Relaxed structures: AuIn2

In AuIn2, every Au atom was replaced by Ni or Cu. Each began in the structure of AuIn2, and the atoms and the lattice relaxed within its symmetry.

AuIn2 (I4/mcm), relaxed in optB86b-vdW (VASP):
{"group": "I4/mcm", "cell": {"a": 6.816, "c": 5.795}, "sites": [["Au", "4a", 0, 0, 0.25], ["In", "8h", 0.1539, 0.3461, 0.5]]}

NiIn2 (I4/mcm), relaxed in optB86b-vdW (VASP):
{"group": "I4/mcm", "cell": {"a": 6.394, "c": 5.456}, "sites": [["In", "8h", 0.1736, 0.3264, 0.5], ["Ni", "4a", 0, 0, 0.25]]}

NiIn2 (I4/mcm), relaxed in TM (VASP):
{"group": "I4/mcm", "cell": {"a": 6.33, "c": 5.371}, "sites": [["In", "8h", 0.1735, 0.3265, 0.5], ["Ni", "4a", 0, 0, 0.25]]}

NiIn2 (I4/mcm), relaxed in HSE06 (our DFT code):
{"group": "I4/mcm", "cell": {"a": 6.342, "c": 5.54}, "sites": [["In", "8h", 0.1803, 0.3197, 0.5], ["Ni", "4a", 0, 0, 0.25]]}

CuIn2 (I4/mcm), relaxed in r2SCAN (our DFT code):
{"group": "I4/mcm", "cell": {"a": 6.676, "c": 5.247}, "sites": [["Cu", "4a", 0, 0, 0.25], ["In", "8h", 0.1621, 0.3379, 0]]}

CuIn2 (I4/mcm), relaxed in optB86b-vdW (VASP):
{"group": "I4/mcm", "cell": {"a": 6.685, "c": 5.308}, "sites": [["Cu", "4a", 0, 0, 0.25], ["In", "8h", 0.1618, 0.3382, 0]]}

CuIn2 (I4/mcm), relaxed in TM (VASP):
{"group": "I4/mcm", "cell": {"a": 6.606, "c": 5.185}, "sites": [["Cu", "4a", 0, 0, 0.25], ["In", "8h", 0.1618, 0.3382, 0]]}

CuIn2 (I4/mcm), relaxed in HSE06 (our DFT code):
{"group": "I4/mcm", "cell": {"a": 6.69, "c": 5.345}, "sites": [["Cu", "4a", 0, 0, 0.25], ["In", "8h", 0.1632, 0.3368, 0]]}

CuIn2 (I4/mcm), held on the lattice of AuIn2, relaxed in r2SCAN (our DFT code):
{"group": "I4/mcm", "cell": {"a": 6.793, "c": 5.78}, "sites": [["Cu", "4a", 0, 0, 0.25], ["In", "8h", 0.1713, 0.3287, 0.5]]}

CuIn2 (I4/mcm), held on the lattice of AuIn2, relaxed in PBEsol (our DFT code):
{"group": "I4/mcm", "cell": {"a": 6.757, "c": 5.7}, "sites": [["Cu", "4a", 0, 0, 0.25], ["In", "8h", 0.1688, 0.3312, 0.5]]}

CuIn2 (I4/mcm), held on the lattice of AuIn2, relaxed in optB86b-vdW (VASP):
{"group": "I4/mcm", "cell": {"a": 6.816, "c": 5.794}, "sites": [["Cu", "4a", 0, 0, 0.25], ["In", "8h", 0.168, 0.332, 0.5]]}

CuIn2 (I4/mcm), held on the lattice of AuIn2, relaxed in TM (VASP):
{"group": "I4/mcm", "cell": {"a": 6.747, "c": 5.666}, "sites": [["Cu", "4a", 0, 0, 0.25], ["In", "8h", 0.1685, 0.3315, 0.5]]}

CuIn2 (I4/mcm), held on the lattice of AuIn2, relaxed in HSE06 (our DFT code):
{"group": "I4/mcm", "cell": {"a": 6.8, "c": 5.777}, "sites": [["Cu", "4a", 0, 0, 0.25], ["In", "8h", 0.1691, 0.3309, 0.5]]}
